Relaxed structures: MgIn

Biaxial strain was applied to MgIn in the (110) plane. Positive strain is tensile. Indices refer to the conventional cell of the ordered crystal (P4/mmm). On the cubic axes of the simpler crystal in which Mg and In aren't told apart, (110) is of the type {100}. The atoms and the rest of the lattice relaxed, so that the only stress is the imposed one.

MgIn (P4/mmm), relaxed in WC (ABINIT):
{"group": "P4/mmm", "cell": {"a": 3.216, "c": 4.37}, "sites": [["In", "1d", 0.5, 0.5, 0.5], ["Mg", "1a", 0, 0, 0]]}

MgIn (P4/mmm), relaxed in revTPSS (VASP):
{"group": "P4/mmm", "cell": {"a": 3.2, "c": 4.376}, "sites": [["In", "1d", 0.5, 0.5, 0.5], ["Mg", "1a", 0, 0, 0]]}

MgIn (P4/mmm), relaxed in AM05 (SIESTA):
{"group": "P4/mmm", "cell": {"a": 3.216, "c": 4.397}, "sites": [["In", "1d", 0.5, 0.5, 0.5], ["Mg", "1a", 0, 0, 0]]}

MgIn (P4/mmm), -2% biaxial strain in the (110) plane, relaxed in PBE (VASP):
{"group": "Cmmm", "cell": {"a": 4.516, "b": 4.695, "c": 4.343}, "sites": [["In", "2c", 0, 0.5, 0.5], ["Mg", "2a", 0, 0, 0]]}

MgIn (P4/mmm), -2% biaxial strain in the (110) plane, relaxed in revTPSS (VASP):
{"group": "Cmmm", "cell": {"a": 4.438, "b": 4.603, "c": 4.284}, "sites": [["In", "2c", 0, 0.5, 0.5], ["Mg", "2a", 0, 0, 0]]}

MgIn (P4/mmm), -2% biaxial strain in the (110) plane, relaxed in AM05 (SIESTA):
{"group": "Cmmm", "cell": {"a": 4.458, "b": 4.62, "c": 4.307}, "sites": [["In", "2c", 0, 0.5, 0.5], ["Mg", "2a", 0, 0, 0]]}

MgIn (P4/mmm), -1% biaxial strain in the (110) plane, relaxed in PBE (VASP):
{"group": "Cmmm", "cell": {"a": 4.562, "b": 4.649, "c": 4.387}, "sites": [["In", "2c", 0, 0.5, 0.5], ["Mg", "2a", 0, 0, 0]]}

MgIn (P4/mmm), -1% biaxial strain in the (110) plane, relaxed in revTPSS (VASP):
{"group": "Cmmm", "cell": {"a": 4.484, "b": 4.557, "c": 4.327}, "sites": [["In", "2c", 0, 0.5, 0.5], ["Mg", "2a", 0, 0, 0]]}

MgIn (P4/mmm), -1% biaxial strain in the (110) plane, relaxed in AM05 (SIESTA):
{"group": "Cmmm", "cell": {"a": 4.503, "b": 4.579, "c": 4.351}, "sites": [["In", "2c", 0, 0.5, 0.5], ["Mg", "2a", 0, 0, 0]]}

MgIn (P4/mmm), +1% biaxial strain in the (110) plane, relaxed in PBE (VASP):
{"group": "Cmmm", "cell": {"a": 4.579, "b": 4.655, "c": 4.476}, "sites": [["In", "2c", 0, 0.5, 0.5], ["Mg", "2a", 0, 0, 0]]}

MgIn (P4/mmm), +1% biaxial strain in the (110) plane, relaxed in AM05 (SIESTA):
{"group": "Cmmm", "cell": {"a": 4.521, "b": 4.594, "c": 4.439}, "sites": [["In", "2c", 0, 0.5, 0.5], ["Mg", "2a", 0, 0, 0]]}

MgIn (P4/mmm), +2% biaxial strain in the (110) plane, relaxed in PBE (VASP):
{"group": "Cmmm", "cell": {"a": 4.558, "b": 4.701, "c": 4.52}, "sites": [["In", "2c", 0, 0.5, 0.5], ["Mg", "2a", 0, 0, 0]]}

MgIn (P4/mmm), +2% biaxial strain in the (110) plane, relaxed in WC (ABINIT):
{"group": "Cmmm", "cell": {"a": 4.485, "b": 4.64, "c": 4.457}, "sites": [["In", "2c", 0, 0.5, 0.5], ["Mg", "2a", 0, 0, 0]]}

MgIn (P4/mmm), +2% biaxial strain in the (110) plane, relaxed in revTPSS (VASP):
{"group": "Cmmm", "cell": {"a": 4.479, "b": 4.62, "c": 4.459}, "sites": [["In", "2c", 0, 0.5, 0.5], ["Mg", "2a", 0, 0, 0]]}

MgIn (P4/mmm), +2% biaxial strain in the (110) plane, relaxed in AM05 (SIESTA):
{"group": "Cmmm", "cell": {"a": 4.498, "b": 4.64, "c": 4.483}, "sites": [["In", "2c", 0, 0.5, 0.5], ["Mg", "2a", 0, 0, 0]]}

MgIn (P4/mmm), +2% biaxial strain in the (110) plane, other dimensions held, relaxed in PBE (VASP):
{"group": "Cmmm", "cell": {"a": 4.608, "b": 4.701, "c": 4.52}, "sites": [["In", "2c", 0, 0.5, 0.5], ["Mg", "2a", 0, 0, 0]]}

MgIn (P4/mmm), +2% biaxial strain in the (110) plane, other dimensions held, relaxed in revTPSS (VASP):
{"group": "Cmmm", "cell": {"a": 4.529, "b": 4.62, "c": 4.459}, "sites": [["In", "2c", 0, 0.5, 0.5], ["Mg", "2a", 0, 0, 0]]}

MgIn (P4/mmm), +2% biaxial strain in the (110) plane, other dimensions held, relaxed in AM05 (SIESTA):
{"group": "Cmmm", "cell": {"a": 4.549, "b": 4.64, "c": 4.483}, "sites": [["In", "2c", 0, 0.5, 0.5], ["Mg", "2a", 0, 0, 0]]}
